Crystal record: Ti4V2CN (P-3m1)

This crystal was derived from Ti4Al2CN (P-3m1; itself made from Ti2AlN by substitution) by replacing Al by V.

Method
PBEsol: plane-wave DFT (VASP), gave the structure
SevenNet-0: machine-learned potential, relaxed for itself
r2SCAN: meta-GGA DFT (VASP), at the PBEsol geometry

Computing times, on virtual CPUs of a shared server
Method | k-points | One run
PBEsol (VASP) | 15×15×3 | 2.8 min on 2 CPUs
r2SCAN (VASP) | 15×15×3 | 5.8 min on 6 CPUs
SevenNet-0 | n/a | under 1 s on 1 CPU
One run is the wall time to compute the 8-atom cell from scratch, at fixed geometry with those k-points, plus any analysis of its bands, orbitals and charges, which differs between methods.

The density of states is a broadened average over interpolated bands, and can be 20% or more from the value at the Fermi level itself. The formation energy's elemental references include diamond-cubic C.

Structure
The crystal is trigonal (P-3m1). Its primitive cell in POSCAR format:
Ti4V2CN
1.0
2.9078 0 0
-1.4539 2.5182 0
0 0 13.8483
C N V Ti
1 1 2 4
Direct
0 0 0
0 0 0.5
0.3333 0.6667 0.7478
0.6667 0.3333 0.2522
0.3333 0.6667 0.0884
0.6667 0.3333 0.587
0.6667 0.3333 0.9116
0.3333 0.6667 0.413

Stability
At 0 K, SevenNet-0 finds no imaginary vibration in a supercell of 32 atoms.

Properties
Property | Method and value
Formation energy (eV/atom) | PBEsol gives −0.628, SevenNet-0 gives −0.611
Volume per atom (Å³) | PBEsol gives 12.68, SevenNet-0 gives 13.35
Bulk modulus (GPa) | SevenNet-0 gives 154
Density of states at E_F (states/eV per atom) | PBEsol gives 1.14, r2SCAN gives 1.02

It has no band gap in PBEsol, and the states at the Fermi level are mainly V d and Ti d.